Relaxed structures: TiSiC2

In TiSiC2, one Ti atom in 8 was replaced by Sc, V or Hf. All runs used one cell of 32 atoms, in which the atoms and the lattice relaxed.

TiSiC2 (Pmc21), relaxed in r2SCAN+rVV10 (our DFT code):
{"group": "Pmc2_1", "cell": {"a": 3.231, "b": 5.877, "c": 4.789}, "sites": [["C", "2a", 0, 0.3205, 0.9063], ["C", "2b", 0.5, 0.1394, 0.3837], ["Si", "2b", 0.5, 0.1637, 0.9944], ["Ti", "2a", 0, 0.3287, 0.4656]]}

TiSiC2 (Pmc21), relaxed in TM (VASP):
{"group": "Pmc2_1", "cell": {"a": 3.249, "b": 5.992, "c": 4.574}, "sites": [["C", "2a", 0, 0.3218, 0.9187], ["C", "2b", 0.5, 0.1358, 0.3975], ["Si", "2b", 0.5, 0.1657, 0.9847], ["Ti", "2a", 0, 0.3274, 0.4492]]}

Sc substituting for Ti in TiSiC2 (Pmc21), 1 in 8, relaxed in r2SCAN (our DFT code):
32
Lattice="0 5.9748 4.6798 0 -5.9925 4.7035 6.525 -0.0089 4.6916" pbc="T T T"
Si 1.657 -0.991 2.402
Sc 0 1.96 2.568
C 0 -1.911 2.72
C 1.738 0.769 2.886
Si 1.644 0.962 4.741
Si 4.895 0.977 4.727
Ti 0 -1.953 4.884
Ti 3.264 -1.971 4.927
Ti 0 4.028 4.934
C 0 -4.039 4.986
C 0 1.909 5.086
C 3.269 1.916 5.078
C 1.639 -0.842 5.207
C 4.887 -0.827 5.206
Si 1.621 -0.988 7.096
Si 4.868 -1 7.094
Ti 3.268 -4.057 7.266
Ti 0 1.939 7.262
Ti 3.257 1.927 7.254
C 3.241 -1.947 7.429
C 3.284 4.037 7.417
C 0 -1.847 7.471
C 1.626 0.813 7.54
C 4.786 0.76 7.578
Si 1.63 0.968 9.419
Si 4.881 0.953 9.433
Ti 3.261 -1.979 9.619
C 3.256 1.907 9.77
C 4.886 -0.851 9.899
C 1.638 -0.835 9.898
Si 4.904 -0.997 11.787
C 4.899 0.804 12.231

Sc substituting for Ti in TiSiC2 (Pmc21), 1 in 8, relaxed in PBEsol (our DFT code):
32
Lattice="0 6.0154 4.5231 0 -6.0355 4.5489 6.5368 -0.0101 4.536" pbc="T T T"
Si 1.655 -1.02 2.369
Sc 0 1.969 2.501
C 0 -1.946 2.611
C 1.74 0.771 2.74
Si 1.646 0.985 4.624
Si 4.903 0.996 4.623
C 0 -4.053 4.816
Ti 0 -1.96 4.766
Ti 3.272 -1.981 4.791
Ti 0 4.061 4.792
C 0 1.943 4.897
C 3.272 1.949 4.882
C 1.645 -0.843 4.984
C 4.897 -0.834 4.988
Si 1.629 -1.011 6.901
Si 4.881 -1.03 6.905
Ti 0 1.947 7.041
Ti 3.259 1.935 7.039
Ti 3.278 -4.091 7.052
C 3.288 4.047 7.143
C 3.249 -1.979 7.156
C 0 -1.885 7.179
C 1.626 0.813 7.248
C 4.796 0.761 7.276
Si 1.634 0.986 9.159
Si 4.891 0.975 9.16
Ti 3.265 -1.991 9.327
C 3.264 1.939 9.418
C 4.892 -0.853 9.52
C 1.64 -0.844 9.524
Si 4.908 -1.021 11.437
C 4.911 0.803 11.784

Sc substituting for Ti in TiSiC2 (Pmc21), 1 in 8, relaxed in r2SCAN+rVV10 (our DFT code):
32
Lattice="0 5.9756 4.6556 0 -5.9937 4.6795 6.5186 -0.0091 4.6676" pbc="T T T"
Si 1.655 -0.994 2.395
Sc 0 1.96 2.557
C 0 -1.914 2.704
C 1.736 0.768 2.864
Si 1.642 0.964 4.721
Si 4.89 0.978 4.709
Ti 0 -1.953 4.867
Ti 3.261 -1.971 4.906
Ti 0 4.028 4.911
C 0 -4.038 4.96
C 3.265 1.919 5.048
C 0 1.911 5.057
C 1.638 -0.841 5.174
C 4.882 -0.827 5.174
Si 1.62 -0.99 7.064
Si 4.864 -1.003 7.063
Ti 3.266 -4.058 7.233
Ti 0 1.939 7.228
Ti 3.253 1.927 7.221
C 0 -1.85 7.426
C 3.238 -1.949 7.388
C 3.28 4.035 7.376
C 1.624 0.811 7.496
C 4.782 0.759 7.532
Si 1.628 0.969 9.377
Si 4.877 0.955 9.389
Ti 3.257 -1.98 9.574
C 3.253 1.91 9.716
C 4.881 -0.85 9.842
C 1.637 -0.836 9.841
Si 4.899 -0.999 11.731
C 4.895 0.802 12.163

Sc substituting for Ti in TiSiC2 (Pmc21), 1 in 8, relaxed in TM (VASP):
32
Lattice="0 6.0372 4.5553 0 -6.0573 4.581 6.5216 -0.01 4.5682" pbc="T T T"
Si 1.651 -1.018 2.374
Sc 0 1.979 2.517
C 0 -1.943 2.632
C 1.735 0.762 2.772
Si 1.642 0.984 4.649
Si 4.893 0.994 4.64
C 0 -4.077 4.847
Ti 0 -1.968 4.796
Ti 3.263 -1.989 4.823
Ti 0 4.075 4.825
C 0 1.94 4.936
C 3.266 1.946 4.92
C 1.641 -0.834 5.031
C 4.885 -0.824 5.034
Si 1.626 -1.009 6.938
Si 4.87 -1.028 6.943
Ti 3.269 -4.105 7.101
Ti 3.253 1.942 7.088
Ti 0 1.955 7.089
C 3.241 -1.977 7.211
C 0 -1.881 7.235
C 3.28 4.071 7.198
C 1.623 0.803 7.308
C 4.786 0.752 7.34
Si 1.629 0.984 9.208
Si 4.879 0.974 9.217
Ti 3.258 -1.999 9.391
C 3.255 1.936 9.488
C 1.637 -0.834 9.602
C 4.881 -0.844 9.599
Si 4.896 -1.019 11.506
C 4.899 0.793 11.876

V substituting for Ti in TiSiC2 (Pmc21), 1 in 8, relaxed in r2SCAN (our DFT code):
32
Lattice="0 5.8626 4.8217 0 -5.8585 4.8158 6.4397 0.0021 4.8187" pbc="T T T"
Si 1.585 -0.963 2.433
V 0 1.91 2.476
C 0 -1.879 2.907
C 1.528 0.852 2.967
Si 4.814 0.945 4.845
Si 1.589 0.981 4.846
Ti 0 3.912 4.923
Ti 0 -1.919 5.018
Ti 3.219 -1.922 4.978
C 0 -4.016 5.336
C 0 1.885 5.326
C 3.214 1.876 5.275
C 1.61 -0.799 5.383
C 4.845 -0.829 5.391
C 1.595 5.032 5.394
Si 1.624 -0.954 7.242
Si 4.854 -0.961 7.252
Ti 3.207 -3.916 7.387
Ti 0 1.938 7.394
Ti 3.233 1.944 7.39
C 0 -1.939 7.617
C 3.234 -1.862 7.678
C 3.206 3.999 7.681
C 4.822 -5.04 7.807
C 1.618 0.821 7.81
C 4.912 0.855 7.786
Si 1.626 0.947 9.664
Si 4.851 0.983 9.665
Ti 3.221 -1.92 9.796
C 3.226 1.878 10.093
C 4.83 -0.797 10.202
Si 4.816 -0.952 12.06

V substituting for Ti in TiSiC2 (Pmc21), 1 in 8, relaxed in PBEsol (our DFT code) (doubtful: it relaxed to a cell whose proportions differ from the given one's by over 8%):
32
Lattice="0 5.9763 4.4818 0 -5.9674 4.4706 6.5136 0.0045 4.4762" pbc="T T T"
Si 1.612 -0.99 2.33
V 0 1.954 2.493
C 0 -1.936 2.587
C 1.55 0.855 2.664
Si 1.62 1.013 4.599
Si 4.883 0.999 4.551
Ti 0 -1.966 4.75
Ti 3.254 -1.944 4.726
Ti 0 4.007 4.722
C 0 1.939 4.834
C 3.258 1.934 4.818
C 0 -4.064 4.869
C 1.618 -0.815 4.896
C 4.892 -0.816 4.897
Si 1.634 -1 6.809
Si 4.902 -0.986 6.806
Ti 3.239 -4.003 6.966
C 0 -1.978 7.042
Ti 0 1.967 6.969
Ti 3.275 1.969 6.972
C 3.271 -1.913 7.052
C 1.635 0.829 7.125
C 4.963 0.86 7.14
C 3.243 4.058 7.058
Si 1.63 1.003 9.027
Si 4.894 1.017 9.076
Ti 3.26 -1.94 9.202
C 3.255 1.938 9.294
C 1.621 -0.812 9.373
C 4.896 -0.81 9.372
Si 4.88 -0.995 11.285
C 4.879 0.833 11.601

V substituting for Ti in TiSiC2 (Pmc21), 1 in 8, relaxed in r2SCAN+rVV10 (our DFT code):
32
Lattice="0 5.8683 4.7886 0 -5.8641 4.7826 6.4362 0.0021 4.7856" pbc="T T T"
Si 1.585 -0.965 2.42
V 0 1.913 2.47
C 0 -1.882 2.88
C 1.527 0.852 2.939
Si 4.812 0.948 4.815
Si 1.588 0.983 4.817
Ti 0 3.915 4.9
Ti 0 -1.922 4.991
Ti 3.217 -1.924 4.954
C 3.212 1.879 5.232
C 0 -4.018 5.295
C 1.608 -0.8 5.338
C 4.842 -0.827 5.346
C 0 1.887 5.284
C 1.594 5.039 5.349
Si 1.622 -0.957 7.197
Si 4.851 -0.963 7.206
Ti 3.205 -3.92 7.348
Ti 0 1.94 7.351
Ti 3.231 1.946 7.351
C 0 -1.941 7.562
C 3.232 -1.865 7.619
C 3.204 4.002 7.622
C 4.82 -5.045 7.744
C 1.616 0.821 7.747
C 4.909 0.854 7.725
Si 1.625 0.951 9.601
Si 4.848 0.985 9.603
Ti 3.219 -1.922 9.74
C 3.224 1.881 10.018
C 4.828 -0.797 10.124
Si 4.814 -0.955 11.982

V substituting for Ti in TiSiC2 (Pmc21), 1 in 8, relaxed in TM (VASP):
32
Lattice="0 5.9747 4.5872 0 -5.9685 4.5792 6.4694 0.0031 4.5832" pbc="T T T"
Si 1.598 -0.986 2.354
V 0 1.952 2.467
C 0 -1.925 2.689
C 1.535 0.844 2.761
Si 4.844 0.984 4.642
Si 1.601 1.006 4.659
Ti 0 -1.961 4.831
Ti 3.234 -1.951 4.808
Ti 0 3.991 4.78
C 0 -4.078 5.023
C 0 1.923 4.996
C 3.23 1.919 4.96
C 1.61 -0.8 5.056
C 4.863 -0.813 5.06
Si 1.624 -0.987 6.936
Si 4.871 -0.983 6.937
Ti 3.22 -3.997 7.102
Ti 0 1.971 7.101
Ti 3.249 1.974 7.106
C 0 -1.97 7.222
C 3.248 -1.904 7.246
C 4.934 0.847 7.344
C 3.222 4.067 7.25
C 1.624 0.818 7.353
Si 1.626 0.987 9.225
Si 4.869 1.009 9.242
Ti 3.236 -1.948 9.392
C 3.24 1.922 9.543
C 1.606 -0.81 9.644
C 4.859 -0.797 9.64
Si 4.845 -0.984 11.519
C 4.845 0.821 11.936

Hf substituting for Ti in TiSiC2 (Pmc21), 1 in 8, relaxed in r2SCAN (our DFT code):
32
Lattice="0 5.9008 4.8479 0 -5.9039 4.8527 6.4876 -0.0016 4.8503" pbc="T T T"
Si 1.656 -0.97 2.441
Hf 0 1.956 2.613
C 0 -1.881 2.838
C 1.706 0.782 3.031
Si 4.861 0.966 4.849
Ti 0 -1.926 4.927
Si 1.646 0.941 4.89
Ti 3.243 -1.946 5.003
Ti 0 3.987 5.064
C 0 -3.985 5.234
C 0 1.883 5.279
C 3.251 1.889 5.32
C 1.618 -0.842 5.435
C 4.848 -0.81 5.429
C 1.639 5.093 5.427
Si 1.612 -0.963 7.304
Si 4.831 -0.971 7.292
Ti 3.262 -3.971 7.426
Ti 0 1.93 7.423
Ti 3.226 1.931 7.423
C 3.226 -1.905 7.748
C 3.262 3.997 7.745
C 4.872 -5.079 7.839
C 0 -1.814 7.812
C 1.615 0.823 7.837
C 4.782 0.781 7.881
Si 4.841 0.939 9.74
Si 1.627 0.965 9.699
Ti 3.245 -1.948 9.854
C 3.236 1.888 10.17
C 4.869 -0.844 10.285
Si 4.875 -0.965 12.154

Hf substituting for Ti in TiSiC2 (Pmc21), 1 in 8, relaxed in PBEsol (our DFT code):
32
Lattice="0 5.9908 4.6002 0 -5.9997 4.6116 6.5215 -0.0045 4.6059" pbc="T T T"
Si 1.656 -1.006 2.373
Hf 0 1.974 2.535
C 0 -1.928 2.666
C 1.715 0.784 2.811
Si 4.885 0.985 4.646
Si 1.652 0.978 4.698
Ti 0 -1.952 4.785
Ti 3.261 -1.976 4.835
C 0 -4.05 4.918
Ti 0 4.049 4.872
C 0 1.931 4.982
C 3.272 1.934 4.993
C 1.633 -0.841 5.083
C 4.882 -0.825 5.088
Si 1.629 -0.995 6.974
Si 4.865 -1.01 6.979
Ti 3.277 -4.04 7.136
Ti 0 1.958 7.132
Ti 3.244 1.955 7.13
C 3.244 -1.951 7.3
C 0 -1.871 7.327
C 3.277 4.044 7.295
C 1.625 0.821 7.367
C 4.806 0.78 7.417
Si 1.636 0.981 9.252
Si 4.869 0.974 9.304
Ti 3.261 -1.981 9.441
C 3.249 1.929 9.599
C 1.64 -0.829 9.694
C 4.888 -0.845 9.689
Si 4.893 -1 11.58
C 4.896 0.817 11.973

Hf substituting for Ti in TiSiC2 (Pmc21), 1 in 8, relaxed in r2SCAN+rVV10 (our DFT code):
32
Lattice="0 5.9055 4.8182 0 -5.9092 4.8237 6.4818 -0.0019 4.821" pbc="T T T"
Si 1.654 -0.972 2.431
Hf 0 1.957 2.604
C 0 -1.884 2.818
C 1.704 0.782 3.005
Si 4.856 0.967 4.823
Ti 0 -1.928 4.908
Si 1.645 0.944 4.864
Ti 3.24 -1.949 4.982
Ti 0 3.989 5.041
C 0 -3.989 5.197
C 0 1.886 5.244
C 3.249 1.892 5.283
C 1.618 -0.841 5.394
C 4.845 -0.81 5.389
C 1.637 5.097 5.387
Si 1.611 -0.966 7.262
Si 4.828 -0.974 7.252
Ti 3.259 -3.974 7.39
Ti 0 1.932 7.389
Ti 3.223 1.933 7.387
C 3.223 -1.908 7.696
C 3.259 4 7.693
C 4.868 -5.086 7.784
C 0 -1.818 7.757
C 1.614 0.821 7.782
C 4.778 0.78 7.826
Si 1.625 0.965 9.644
Si 4.837 0.942 9.685
Ti 3.242 -1.951 9.803
C 3.233 1.89 10.104
C 4.864 -0.843 10.215
Si 4.871 -0.968 12.083

Hf substituting for Ti in TiSiC2 (Pmc21), 1 in 8, relaxed in TM (VASP):
32
Lattice="0 6.0072 4.6353 0 -6.0151 4.6456 6.5051 -0.004 4.6404" pbc="T T T"
Si 1.651 -1.002 2.379
Hf 0 1.979 2.55
C 0 -1.923 2.689
C 1.706 0.778 2.842
Si 1.647 0.976 4.718
Si 4.874 0.985 4.674
Ti 0 -1.959 4.816
Ti 3.254 -1.98 4.864
Ti 0 4.06 4.9
C 0 -4.067 4.962
C 0 1.927 5.022
C 3.263 1.93 5.035
C 1.629 -0.831 5.135
C 4.869 -0.812 5.138
Si 1.624 -0.994 7.016
Si 4.855 -1.006 7.019
Ti 3.27 -4.05 7.183
Ti 0 1.963 7.179
Ti 3.235 1.961 7.178
C 0 -1.872 7.387
C 3.236 -1.946 7.359
C 1.619 0.811 7.437
C 3.269 4.065 7.354
C 4.8 0.774 7.483
Si 1.631 0.981 9.315
Si 4.858 0.972 9.359
Ti 3.251 -1.984 9.504
C 3.242 1.926 9.676
C 1.636 -0.816 9.779
C 4.876 -0.835 9.775
Si 4.881 -0.998 11.656
C 4.886 0.807 12.078
